Relaxed structures: GdGaO3

In GdGaO3, every Gd atom was replaced by Sc, Y, La or Eu. Each began in the structure of GdGaO3, and the atoms and the lattice relaxed within its symmetry.

YGaO3 (C2/m), relaxed in PBEsol:
{"group": "C2/m", "cell": {"a": 12.734, "b": 3.585, "c": 5.778, "beta": 95.22}, "sites": [["Ga", "4i", 0.078, 0, 0.829], ["O", "4i", 0.0442, 0.5, 0.72], ["O", "4i", 0.0998, 0, 0.1468], ["O", "4i", 0.188, 0, 0.6267], ["Y", "4i", 0.1364, 0.5, 0.3888]]}

LaGaO3 (C2/m), relaxed in PBEsol:
{"group": "C2/m", "cell": {"a": 13.227, "b": 3.835, "c": 5.84, "beta": 90.75}, "sites": [["Ga", "4i", 0.0671, 0, 0.8149], ["La", "4i", 0.1376, 0.5, 0.3692], ["O", "4i", 0.0453, 0.5, 0.7229], ["O", "4i", 0.0887, 0, 0.1306], ["O", "4i", 0.1798, 0, 0.6176]]}

ScGaO3 (C2/m), held on the lattice of GdGaO3, relaxed in PBEsol:
{"group": "C2/m", "cell": {"a": 12.833, "b": 3.656, "c": 5.795, "beta": 94.17}, "sites": [["Ga", "4i", 0.0719, 0, 0.826], ["O", "4i", 0.049, 0.5, 0.7045], ["O", "4i", 0.093, 0, 0.1542], ["O", "4i", 0.1878, 0, 0.6062], ["Sc", "4i", 0.1401, 0.5, 0.4109]]}
